Crystal record: Hf6Co16Si7 (Fm-3m)

The starting structure is Materials Project mp-672689.

Method
VASP relaxed the atoms and the lattice in PBE, with PBE PAW potentials (Si, Co, Hf_pv), a 520 eV cutoff, Gaussian smearing of 0.1 eV and 4×4×4 k-points along the computed cell's own vectors. The spins are collinear and spin–orbit coupling is left out, so no moment has an orbital part. An atom's moment is the part within a sphere round it, so the atoms' moments needn't add up to the cell's.

Computing times, on virtual CPUs of a shared Intel Xeon server
Method | k-points | Work | Runs | Total CPU time
PBE (VASP) | 4×4×4 | 1 cell of 29 atoms, relaxed | 3 | 94 min
A total includes any relaxation, mostly from another method's geometry, and further runs for band edges, spin states, other properties or references, whose cells and meshes can differ.

The PBE formation energy is against the pure elements, each relaxed by the same method, and has no fitted corrections. In a test on known compounds, such values lay typically 0.05 eV per atom from measured enthalpies, and over 0.18 in one case of ten. It doesn't show whether the crystal is stable against other compounds.

Results
Property | Method and value
Net spin moment of the 29-atom cell | PBE gives 0.00 μB
Formation energy | PBE gives −0.689 eV/atom
Volume | PBE gives 12.53 Å³ per atom

In PBE the state given has no atom with a moment of 0.1 μB or more, and no gap or one of under 0.1 eV. Its spins started with sizes of 2.5 μB on Co. The crystal was relaxed from a start with parallel spins. No antiparallel start was tried, and one might keep its moments. The relaxation kept the symmetry of the atoms and their starting spins. Any distortions of under 0.02 Å were then averaged out.

Structure
The crystal is cubic, Fm-3m (No. 225), with a = 11.327 Å. These and the sites are of the conventional cell, and the computed one has 29 atoms.

Element | Site | Position | Spin moment in PBE (μB)
Si | 24d | 0, 1/4, 1/4 | 0.00
Si | 4b | 0, 0, 1/2 | 0.00
Co | 32f | 0.1199, 0.1199, 0.3801 | 0.00
Co | 32f | 0.1703, 0.1703, 0.1703 | 0.00
Hf | 24e | 0, 0, 0.2045 | 0.00